Relaxed structures: SnGeSi2O8

In SnGeSi2O8, every Sn atom was replaced by Ti or Zr. Each began in the structure of SnGeSi2O8, and the atoms and the lattice relaxed within its symmetry.

SnGeSi2O8 (Imm2), unstable to distortion according to a learned potential, relaxed in PBEsol (Quantum ESPRESSO):
{"group": "Imm2", "cell": {"a": 6.156, "b": 6.311, "c": 5.751}, "sites": [["Ge", "2b", 0, 0.5, 0.9976], ["O", "4c", 0.196, 0, 0.4708], ["O", "4c", 0.1995, 0, 0.0283], ["O", "4d", 0, 0.3115, 0.262], ["O", "4d", 0, 0.3173, 0.7372], ["Si", "2a", 0, 0, 0.2503], ["Si", "2b", 0, 0.5, 0.5048], ["Sn", "2a", 0, 0, 0.7506]]}

TiGeSi2O8 (Imm2), relaxed in PBEsol (Quantum ESPRESSO):
{"group": "Imm2", "cell": {"a": 6.109, "b": 6.178, "c": 5.621}, "sites": [["Ge", "2b", 0, 0.5, 0.9974], ["O", "4c", 0.193, 0, 0.4817], ["O", "4c", 0.197, 0, 0.0192], ["O", "4d", 0, 0.3071, 0.2613], ["O", "4d", 0, 0.3099, 0.7355], ["Si", "2a", 0, 0, 0.2518], ["Si", "2b", 0, 0.5, 0.5025], ["Ti", "2a", 0, 0, 0.7529]]}

ZrGeSi2O8 (Imm2), unstable to distortion according to a learned potential, relaxed in r2SCAN (VASP):
{"group": "Imm2", "cell": {"a": 6.121, "b": 6.402, "c": 5.814}, "sites": [["Ge", "2b", 0, 0.5, 0.9944], ["O", "4c", 0.1962, 0, 0.4668], ["O", "4c", 0.2002, 0, 0.0338], ["O", "4d", 0, 0.3142, 0.2612], ["O", "4d", 0, 0.3169, 0.7347], ["Si", "2a", 0, 0, 0.2512], ["Si", "2b", 0, 0.5, 0.5084], ["Zr", "2a", 0, 0, 0.7531]]}

ZrGeSi2O8 (Imm2), unstable to distortion according to a learned potential, relaxed in PBEsol (Quantum ESPRESSO):
{"group": "Imm2", "cell": {"a": 6.121, "b": 6.389, "c": 5.812}, "sites": [["Ge", "2b", 0, 0.5, 0.9942], ["O", "4c", 0.1958, 0, 0.4677], ["O", "4c", 0.2, 0, 0.0333], ["O", "4d", 0, 0.3135, 0.2615], ["O", "4d", 0, 0.3165, 0.7341], ["Si", "2a", 0, 0, 0.2512], ["Si", "2b", 0, 0.5, 0.5075], ["Zr", "2a", 0, 0, 0.7536]]}

TiGeSi2O8 (Imm2), held on the lattice of SnGeSi2O8, relaxed in r2SCAN (VASP):
{"group": "Imm2", "cell": {"a": 6.147, "b": 6.307, "c": 5.74}, "sites": [["Ge", "2b", 0, 0.5, 0.9975], ["O", "4c", 0.192, 0, 0.4799], ["O", "4c", 0.1955, 0, 0.0204], ["O", "4d", 0, 0.31, 0.2613], ["O", "4d", 0, 0.3112, 0.736], ["Si", "2a", 0, 0, 0.2515], ["Si", "2b", 0, 0.5, 0.5038], ["Ti", "2a", 0, 0, 0.7519]]}

TiGeSi2O8 (Imm2), held on the lattice of SnGeSi2O8, relaxed in PBEsol (Quantum ESPRESSO):
{"group": "Imm2", "cell": {"a": 6.156, "b": 6.311, "c": 5.751}, "sites": [["Ge", "2b", 0, 0.5, 0.9972], ["O", "4c", 0.1912, 0, 0.481], ["O", "4c", 0.1949, 0, 0.0196], ["O", "4d", 0, 0.3097, 0.2616], ["O", "4d", 0, 0.3107, 0.7356], ["Si", "2a", 0, 0, 0.2515], ["Si", "2b", 0, 0.5, 0.5036], ["Ti", "2a", 0, 0, 0.7523]]}
